Relaxed structures: PbSb2O6

Films of PbSb2O6 with (11-20) faces were cut to different thicknesses. Each has the bulk's composition, and bare surfaces. The in-plane lattice was held at the bulk's, and all atoms relaxed.

The (11-20) surface of PbSb2O6 (P-31m), 5.4 Å film, relaxed in PBE (VASP):
18
Lattice="5.4708 0 0 0 9.3224 0 0 0 17.7315" pbc="T T F"
O 0.859 2.716 6.746
O 0.859 6.606 6.746
Pb 5.005 4.661 6.83
O 2.809 0 7.071
Sb 1.845 1.562 7.847
Sb 1.845 7.76 7.847
O 3.535 2.7 7.933
O 3.535 6.622 7.933
O 0.624 0 8.467
O 4.846 4.661 9.264
O 1.936 1.961 9.799
O 1.936 7.362 9.799
Sb 3.626 3.099 9.884
Sb 3.626 6.223 9.884
O 2.661 4.661 10.66
Pb 0.466 0 10.902
O 4.612 1.945 10.986
O 4.612 7.377 10.986

The (11-20) surface of PbSb2O6 (P-31m), 8.1 Å film, relaxed in PBE (VASP):
27
Lattice="5.4708 0 0 0 9.3224 0 0 0 20.4226" pbc="T T F"
O 2.093 2.899 6.346
O 2.093 6.424 6.346
O 1.623 0 6.823
Pb 0.824 4.661 7.121
Sb 2.661 1.547 7.553
Sb 2.661 7.776 7.553
O 3.953 0 7.92
O 3.898 2.764 8.606
O 3.898 6.558 8.606
O 1.57 1.732 9.204
O 1.57 7.591 9.204
O 1.726 4.661 9.398
Pb 0 0 10.211
Sb 2.735 3.077 10.211
Sb 2.735 6.245 10.211
O 3.745 4.661 11.024
O 3.901 1.732 11.219
O 3.901 7.591 11.219
O 1.573 2.764 11.816
O 1.573 6.558 11.816
O 1.518 0 12.502
Sb 2.81 1.547 12.87
Sb 2.81 7.776 12.87
Pb 4.647 4.661 13.302
O 3.848 0 13.599
O 3.378 2.899 14.077
O 3.378 6.424 14.077

The (11-20) surface of PbSb2O6 (P-31m), 10.8 Å film, relaxed in PBE (VASP):
36
Lattice="5.4708 0 0 0 9.3224 0 0 0 23.1138" pbc="T T F"
O 2.051 2.903 6.377
O 2.051 6.42 6.377
O 1.49 0 6.958
Pb 0.784 4.661 7.182
Sb 2.614 1.54 7.569
Sb 2.614 7.782 7.569
O 3.924 0 7.793
O 3.954 2.689 8.588
O 3.954 6.633 8.588
O 1.602 1.764 9.266
O 1.602 7.559 9.266
O 1.819 4.661 9.392
Pb 5.429 0 10.139
Sb 2.848 3.09 10.206
Sb 2.848 6.232 10.206
O 3.937 4.661 10.898
O 3.839 1.698 11.291
O 3.839 7.625 11.291
O 1.632 2.964 11.823
O 1.632 6.359 11.823
O 1.534 0 12.216
Sb 2.623 1.571 12.907
Sb 2.623 7.751 12.907
Pb 0.042 4.661 12.975
O 3.652 0 13.722
O 3.868 2.897 13.847
O 3.868 6.425 13.847
O 1.517 1.972 14.526
O 1.517 7.351 14.526
O 1.547 4.661 15.32
Sb 2.856 3.121 15.545
Sb 2.856 6.202 15.545
Pb 4.687 0 15.931
O 3.981 4.661 16.156
O 3.419 1.759 16.737
O 3.419 7.564 16.737
